Relaxed structures: Fe2NiNO

Biaxial strain was applied to Fe2NiNO in the (100) plane. Positive strain is tensile. Indices refer to the conventional cell of the ordered crystal (I4mm). The atoms and the rest of the lattice relaxed, so that the only stress is the imposed one.

Fe2NiNO (I4mm), -0.8% biaxial strain in the (100) plane, spin-polarized, relaxed in PBE (VASP):
{"group": "Imm2", "cell": {"a": 2.771, "b": 2.814, "c": 13.004}, "sites": [["Fe", "2a", 0, 0, 0.3544], ["Fe", "2a", 0, 0, 0.6844], ["N", "2a", 0, 0, 0.8429], ["Ni", "2a", 0, 0, 0.9874], ["O", "2a", 0, 0, 0.1309]]}

Fe2NiNO (I4mm), -1.6% biaxial strain in the (100) plane, spin-polarized, relaxed in PBE (VASP):
{"group": "Imm2", "cell": {"a": 2.749, "b": 2.837, "c": 12.899}, "sites": [["Fe", "2a", 0, 0, 0.3543], ["Fe", "2a", 0, 0, 0.6839], ["N", "2a", 0, 0, 0.8427], ["Ni", "2a", 0, 0, 0.9875], ["O", "2a", 0, 0, 0.1316]]}

Fe2NiNO (I4mm), -2.4% biaxial strain in the (100) plane, spin-polarized, relaxed in PBE (VASP):
{"group": "Imm2", "cell": {"a": 2.727, "b": 2.861, "c": 12.795}, "sites": [["Fe", "2b", 0, 0.5, 0.3542], ["Fe", "2b", 0, 0.5, 0.6832], ["N", "2b", 0, 0.5, 0.8424], ["Ni", "2b", 0, 0.5, 0.9877], ["O", "2b", 0, 0.5, 0.1326]]}

Fe2NiNO (I4mm), -2.4% biaxial strain in the (100) plane, other dimensions held, spin-polarized, relaxed in PBE (VASP):
{"group": "Imm2", "cell": {"a": 2.727, "b": 2.794, "c": 12.795}, "sites": [["Fe", "2a", 0, 0, 0.3534], ["Fe", "2a", 0, 0, 0.6842], ["N", "2a", 0, 0, 0.8426], ["Ni", "2a", 0, 0, 0.9878], ["O", "2a", 0, 0, 0.132]]}
